Relaxed structures: MoCr8

In MoCr8, every Cr atom was replaced by Ti, Fe or Re. Each began in the structure of MoCr8, and the atoms and the lattice relaxed within its symmetry.

MoCr8 (I4/mmm), relaxed in HSE06:
{"group": "I4/mmm", "cell": {"a": 8.565, "c": 2.857}, "sites": [["Cr", "8h", 0.1717, 0.1717, 0.5], ["Cr", "8i", 0, 0.3372, 0], ["Mo", "2a", 0, 0, 0]]}

MoTi8 (I4/mmm), unstable to distortion according to a learned potential, relaxed in PBEsol:
{"group": "I4/mmm", "cell": {"a": 9.651, "c": 3.162}, "sites": [["Mo", "2a", 0, 0, 0], ["Ti", "8h", 0.1577, 0.1577, 0.5], ["Ti", "8i", 0, 0.336, 0]]}

MoTi8 (I4/mmm), unstable to distortion according to a learned potential, relaxed in HSE06:
{"group": "I4/mmm", "cell": {"a": 9.818, "c": 3.184}, "sites": [["Mo", "2a", 0, 0, 0], ["Ti", "8h", 0.1542, 0.1542, 0.5], ["Ti", "8i", 0, 0.3376, 0]]}

MoFe8 (I4/mmm), spin-polarized, relaxed in r2SCAN (doubtful):
{"group": "I4/mmm", "cell": {"a": 8.615, "c": 2.909}, "sites": [["Fe", "8h", 0.1703, 0.1703, 0.5], ["Fe", "8i", 0, 0.3351, 0], ["Mo", "2a", 0, 0, 0]]}

MoFe8 (I4/mmm), spin-polarized, relaxed in PBEsol (doubtful):
{"group": "I4/mmm", "cell": {"a": 8.443, "c": 2.874}, "sites": [["Fe", "8h", 0.17, 0.17, 0.5], ["Fe", "8i", 0, 0.3354, 0], ["Mo", "2a", 0, 0, 0]]}

MoRe8 (I4/mmm), unstable to distortion according to a learned potential, relaxed in PBEsol:
{"group": "I4/mmm", "cell": {"a": 9.285, "c": 3.078}, "sites": [["Mo", "2a", 0, 0, 0], ["Re", "8h", 0.1668, 0.1668, 0.5], ["Re", "8i", 0, 0.3335, 0]]}

MoRe8 (I4/mmm), unstable to distortion according to a learned potential, relaxed in HSE06:
{"group": "I4/mmm", "cell": {"a": 9.269, "c": 3.09}, "sites": [["Mo", "2a", 0, 0, 0], ["Re", "8h", 0.1662, 0.1662, 0.5], ["Re", "8i", 0, 0.3338, 0]]}

MoFe8 (I4/mmm), held on the lattice of MoCr8, spin-polarized, relaxed in r2SCAN (doubtful):
{"group": "I4/mmm", "cell": {"a": 8.614, "c": 2.875}, "sites": [["Fe", "8h", 0.1703, 0.1703, 0.5], ["Fe", "8i", 0, 0.3349, 0], ["Mo", "2a", 0, 0, 0]]}

MoFe8 (I4/mmm), held on the lattice of MoCr8, spin-polarized, relaxed in PBEsol (doubtful):
{"group": "I4/mmm", "cell": {"a": 8.567, "c": 2.86}, "sites": [["Fe", "8h", 0.17, 0.17, 0.5], ["Fe", "8i", 0, 0.3353, 0], ["Mo", "2a", 0, 0, 0]]}
